Relaxed structures: PdGe

The amount of Si in PdGe was varied, by putting it in place of one Ge atom in cells of 32, 16 and 8 atoms. In each cell the atoms and the lattice relaxed.

Si substituting for Ge in PdGe (Pnma), 6.25% Si, relaxed in PBE (VASP):
32
Lattice="-5.8569 0 -6.337 5.8576 0 -6.3376 5.8573 -7.11 -0.0003" pbc="T T T"
Pd -0.017 -0.863 -11.482
Pd 2.896 -4.444 -10.706
Ge 6.957 -6.216 -9.985
Ge 1.074 -2.662 -9.99
Ge 4.768 -4.444 -9.018
Ge -1.083 -0.898 -9.013
Pd 2.951 -6.227 -8.303
Pd 8.844 -6.165 -8.311
Pd 2.951 -2.661 -8.303
Pd -0.008 -2.759 -7.582
Pd 5.888 -6.217 -7.537
Pd 5.888 -2.67 -7.537
Ge 1.865 -4.444 -6.813
Ge 7.681 -4.444 -6.795
Ge -4.02 -0.894 -6.842
Ge 1.838 -0.883 -6.843
Ge 4.015 -6.239 -5.851
Ge 9.869 -6.214 -5.85
Ge 4.015 -2.649 -5.851
Ge -1.845 -2.673 -5.849
Pd -0.013 -4.444 -5.12
Pd 5.796 -4.444 -5.086
Pd -0.018 -0.915 -5.145
Pd -2.952 -0.891 -4.369
Pd 2.905 -0.886 -4.369
Pd 2.945 -4.444 -4.346
Ge 6.931 -6.226 -3.653
Ge 1.099 -2.671 -3.647
Si 4.756 -4.444 -2.706
Ge -1.083 -0.88 -2.676
Pd 2.986 -2.723 -1.974
Pd 5.849 -6.128 -1.245

Si substituting for Ge in PdGe (Pnma), 12.5% Si, relaxed in PBE (VASP):
16
Lattice="-5.8161 3.5755 0.0014 5.8161 3.5755 -0.0014 0.0015 -3.5755 -6.3112" pbc="T T T"
Ge -1.836 0.867 -5.814
Ge 3.98 0.921 -5.816
Pd 0.005 -0.894 -5.106
Pd -0.061 2.682 -5.083
Pd -2.889 2.682 -4.33
Pd 2.872 2.682 -4.339
Ge -4.742 0.891 -3.638
Ge 1.074 0.897 -3.639
Si -1.087 2.682 -2.689
Ge 4.741 2.682 -2.643
Pd 2.963 0.823 -1.968
Pd -2.853 0.965 -1.967
Pd 0.001 0.99 -1.232
Pd 0.001 4.373 -1.232
Ge -4.043 2.682 -0.489
Ge 1.884 2.682 -0.504

Si substituting for Ge in PdGe (Pnma), 25% Si, relaxed in PBE (VASP):
8
Lattice="0 -3.5124 0 -5.8389 0 0.0025 0.0027 0 -6.3222" pbc="T T T"
Ge -1.851 -2.634 -5.838
Pd -0.034 -0.878 -5.091
Pd -2.904 -0.878 -4.32
Ge -4.762 -2.634 -3.62
Si -1.086 -0.878 -2.689
Pd -2.836 -2.634 -1.983
Pd -0.026 -2.634 -1.258
Ge -4.007 -0.878 -0.481
